Relaxed structures: Ge2N2O

In Ge2N2O, a fraction x of the Ge atoms was replaced by Si. Every composition used one cell of 10 atoms with 4 of these sites, and the atoms and the lattice relaxed.

Ge2N2O (Imm2), relaxed in PBE (VASP):
{"group": "Imm2", "cell": {"a": 3.099, "b": 9.325, "c": 4.93}, "sites": [["Ge", "4d", 0, 0.1757, 0.7499], ["N", "4d", 0, 0.2945, 0.0541], ["O", "2a", 0, 0, 0.8916]]}

Ge2N2O (Imm2), relaxed in PBE+D3(BJ) (GPAW):
{"group": "Imm2", "cell": {"a": 3.096, "b": 9.26, "c": 4.838}, "sites": [["Ge", "4d", 0, 0.3266, 0.7493], ["N", "4d", 0, 0.1963, 0.0438], ["O", "2b", 0, 0.5, 0.9135]]}

SiGe3N4O2 (P1), relaxed in PBE (VASP):
10
Lattice="1.5309 4.6183 2.4401 -1.5204 4.6077 -2.4265 -3.0517 0.0037 4.8668" pbc="T T T"
N -0.064 1.892 0.322
N 0.009 7.356 0.254
Si -1.527 1.619 1.237
Ge -1.518 7.614 1.223
N -1.522 2.628 2.683
N -1.452 6.569 2.762
Ge -3.05 2.958 3.663
Ge -3.041 6.225 3.66
O -0.03 4.693 4.229
O -3.011 4.594 4.364

SiGeN2O (Cc), relaxed in PBE (VASP):
{"group": "Cc", "cell": {"a": 5.672, "b": 9.143, "c": 5.667, "beta": 115.99}, "sites": [["Ge", "4a", 0.125, 0.0764, 0.1253], ["N", "4a", 0.2698, 0.4644, 0.4588], ["N", "4a", 0.292, 0.0396, 0.4787], ["O", "4a", 0.1859, 0.2604, 0.0658], ["Si", "4a", 0.1271, 0.4292, 0.1216]]}

SiGeN2O (Cc), relaxed in PBE+D3(BJ) (GPAW):
{"group": "Cc", "cell": {"a": 5.595, "b": 9.088, "c": 5.591, "beta": 115.06}, "sites": [["Ge", "4a", 0.1241, 0.0793, 0.1263], ["N", "4a", 0.2644, 0.4562, 0.4629], ["N", "4a", 0.287, 0.0493, 0.485], ["O", "4a", 0.1979, 0.2609, 0.0538], ["Si", "4a", 0.1262, 0.4271, 0.1222]]}

SiGeN2O (Cc), relaxed in r2SCAN (our DFT code):
{"group": "Cc", "cell": {"a": 5.614, "b": 9.046, "c": 5.61, "beta": 115.9}, "sites": [["Ge", "4a", 0.125, 0.0765, 0.1252], ["N", "4a", 0.2698, 0.4632, 0.4596], ["N", "4a", 0.2911, 0.0408, 0.4788], ["O", "4a", 0.1867, 0.2599, 0.0651], ["Si", "4a", 0.1271, 0.4287, 0.1215]]}

Si3GeN4O2 (P1), relaxed in PBE (VASP):
10
Lattice="1.4728 4.5106 2.4021 -1.4859 4.4973 -2.3685 -2.9594 0.0221 4.771" pbc="T T T"
N -0.072 7.092 0.311
N -0.003 1.892 0.368
Si -1.485 1.578 1.217
Si -1.494 7.409 1.241
N -1.422 2.517 2.687
N -1.487 6.505 2.754
Ge -2.959 2.921 3.6
Si -2.967 6.14 3.635
O -0.047 4.499 4.027
O -2.927 4.598 4.178

Si2N2O (Imm2), relaxed in PBE (VASP):
{"group": "Imm2", "cell": {"a": 2.915, "b": 8.892, "c": 4.739}, "sites": [["N", "4d", 0, 0.278, 0.0741], ["O", "2a", 0, 0, 0.8377], ["Si", "4d", 0, 0.1789, 0.7568]]}

Si2N2O (Imm2), relaxed in PBE+D3(BJ) (GPAW):
{"group": "Imm2", "cell": {"a": 2.911, "b": 8.856, "c": 4.663}, "sites": [["N", "4d", 0, 0.2875, 0.063], ["O", "2a", 0, 0, 0.8651], ["Si", "4d", 0, 0.1764, 0.7542]]}

Si2N2O (Imm2), relaxed in r2SCAN (our DFT code):
{"group": "Imm2", "cell": {"a": 2.892, "b": 8.81, "c": 4.693}, "sites": [["N", "4d", 0, 0.2198, 0.0719], ["O", "2b", 0, 0.5, 0.8428], ["Si", "4d", 0, 0.3216, 0.7565]]}
